Relaxed structures: AgCuTl2Cl6

One point defect at a time was put into AgCuTl2Cl6: Tl-on-Cl antisite (site 1 of 2); Cl vacancy (site 2 of 2); Tl-on-Cl antisite (site 2 of 2). The perfect cell has 30 atoms. Its lattice was held, and the atoms relaxed.

A neutral Tl-on-Cl antisite (site 1 of 2) in AgCuTl2Cl6 (I4/mmm), 30-atom cell, relaxed in r2SCAN:
30
Lattice="-6.9334 0 0 0 -6.9334 0 3.4667 3.4667 15.3889" pbc="T T T"
Cu -3.467 -3.467 0.123
Cl -5.166 -5.166 0.2
Cl -1.767 -5.166 0.2
Cl -5.166 -1.767 0.2
Cl -1.767 -1.767 0.2
Tl 0 -3.467 2.392
Tl -3.467 0 2.392
Cl -3.467 -3.467 2.52
Tl 0 0 2.703
Cl -5.312 -5.312 4.949
Cl -1.621 -5.312 4.949
Cl -5.312 -1.621 4.949
Cl -1.621 -1.621 4.949
Ag -3.467 -3.467 5.103
Cu 0 0 5.452
Cl -3.467 -3.467 7.717
Tl 0 -3.467 7.841
Tl -3.467 0 7.841
Cl 0 0 7.752
Cu -3.467 -3.467 10.186
Cl -1.794 -1.794 10.246
Cl 1.794 -1.794 10.246
Cl -1.794 1.794 10.246
Cl 1.794 1.794 10.246
Ag 0 0 10.403
Cl -3.467 -3.467 12.61
Tl 0 -3.467 12.614
Tl -3.467 0 12.614
Cl 0 0 13.079
Ag -3.467 -3.467 15.135

A neutral Tl-on-Cl antisite (site 1 of 2) in AgCuTl2Cl6 (I4/mmm), 30-atom cell, relaxed in PBEsol:
30
Lattice="-6.8578 0 0 0 -6.8578 0 3.4289 3.4289 14.8941" pbc="T T T"
Cu -3.429 -3.429 0.098
Cl -5.11 -5.11 0.166
Cl -1.747 -5.11 0.166
Cl -5.11 -1.747 0.166
Cl -1.747 -1.747 0.166
Cl -3.429 -3.429 2.427
Tl 0 -3.429 2.351
Tl -3.429 0 2.351
Tl 0 0 2.606
Cl -5.243 -5.243 4.79
Cl -1.615 -5.243 4.79
Cl -5.243 -1.615 4.79
Cl -1.615 -1.615 4.79
Ag -3.429 -3.429 4.94
Cu 0 0 5.275
Cl -3.429 -3.429 7.477
Cl 0 0 7.525
Tl 0 -3.429 7.606
Tl -3.429 0 7.606
Cu -3.429 -3.429 9.851
Cl -1.769 -1.769 9.919
Cl 1.769 -1.769 9.919
Cl -1.769 1.769 9.919
Cl 1.769 1.769 9.919
Ag 0 0 10.073
Cl -3.429 -3.429 12.194
Tl 0 -3.429 12.222
Tl -3.429 0 12.222
Cl 0 0 12.634
Ag -3.429 -3.429 14.662

A neutral Cl vacancy (site 2 of 2) in AgCuTl2Cl6 (I4/mmm), 30-atom cell, relaxed in r2SCAN:
{"group": "Fmm2", "cell": {"a": 9.805, "b": 30.778, "c": 9.805}, "sites": [["Ag", "4a", 0, 0, 0.0041], ["Ag", "8c", 0, 0.1659, 0.5001], ["Cl", "4a", 0, 0, 0.7429], ["Cl", "8c", 0, 0.0732, 0.466], ["Cl", "8c", 0, 0.0833, 0.0187], ["Cl", "8c", 0, 0.1623, 0.7575], ["Cl", "8c", 0, 0.1677, 0.2463], ["Cl", "8c", 0, 0.2441, 0.9985], ["Cl", "8d", 0.2378, 0, 0.489], ["Cl", "16e", 0.2424, 0.1641, 0.0012], ["Cu", "4a", 0, 0, 0.5001], ["Cu", "8c", 0, 0.1655, 0.0049], ["Tl", "8b", 0.25, 0.25, 0.2543], ["Tl", "16e", 0.2338, 0.0855, 0.7542]]}

A neutral Cl vacancy (site 2 of 2) in AgCuTl2Cl6 (I4/mmm), 30-atom cell, relaxed in PBEsol:
{"group": "Fmm2", "cell": {"a": 9.698, "b": 29.788, "c": 9.698}, "sites": [["Ag", "4a", 0, 0, 0.0039], ["Ag", "8c", 0, 0.1656, 0.4991], ["Cl", "4a", 0, 0, 0.7425], ["Cl", "8c", 0, 0.075, 0.4654], ["Cl", "8c", 0, 0.0838, 0.018], ["Cl", "8c", 0, 0.163, 0.7571], ["Cl", "8c", 0, 0.1686, 0.2448], ["Cl", "8c", 0, 0.2453, 0.998], ["Cl", "8d", 0.2407, 0, 0.492], ["Cl", "16e", 0.2427, 0.1646, 0.0003], ["Cu", "4a", 0, 0, 0.5027], ["Cu", "8c", 0, 0.1658, 0.0038], ["Tl", "8b", 0.25, 0.25, 0.254], ["Tl", "16e", 0.2336, 0.086, 0.7562]]}

A neutral Tl-on-Cl antisite (site 2 of 2) in AgCuTl2Cl6 (I4/mmm), 30-atom cell, relaxed in r2SCAN:
{"group": "Fmm2", "cell": {"a": 9.805, "b": 30.778, "c": 9.805}, "sites": [["Ag", "4a", 0, 0, 0.9844], ["Ag", "8c", 0, 0.1667, 0.4987], ["Cl", "4a", 0, 0, 0.7389], ["Cl", "8c", 0, 0.0803, 0.0234], ["Cl", "8c", 0, 0.0847, 0.4862], ["Cl", "8c", 0, 0.1658, 0.7673], ["Cl", "8c", 0, 0.169, 0.2366], ["Cl", "8c", 0, 0.2481, 0.5016], ["Cl", "8d", 0.2236, 0, 0.4698], ["Cl", "16e", 0.2343, 0.1667, 0.0024], ["Cu", "4a", 0, 0, 0.5157], ["Cu", "8c", 0, 0.1687, 0.0038], ["Tl", "4a", 0, 0, 0.2553], ["Tl", "8b", 0.25, 0.25, 0.2512], ["Tl", "16e", 0.233, 0.0949, 0.7547]]}

A neutral Tl-on-Cl antisite (site 2 of 2) in AgCuTl2Cl6 (I4/mmm), 30-atom cell, relaxed in PBEsol:
{"group": "Fmm2", "cell": {"a": 9.698, "b": 29.788, "c": 9.698}, "sites": [["Ag", "4a", 0, 0, 0.9854], ["Ag", "8c", 0, 0.167, 0.4996], ["Cl", "4a", 0, 0, 0.7406], ["Cl", "8c", 0, 0.0826, 0.4854], ["Cl", "8c", 0, 0.0836, 0.0168], ["Cl", "8c", 0, 0.1663, 0.7635], ["Cl", "8c", 0, 0.1689, 0.2408], ["Cl", "8c", 0, 0.2492, 0.0018], ["Cl", "8d", 0.228, 0, 0.4678], ["Cl", "16e", 0.2386, 0.1669, 0.0022], ["Cu", "4a", 0, 0, 0.5167], ["Cu", "8c", 0, 0.1678, 0.0043], ["Tl", "4a", 0, 0, 0.2564], ["Tl", "8b", 0.25, 0.25, 0.2521], ["Tl", "16e", 0.233, 0.095, 0.757]]}
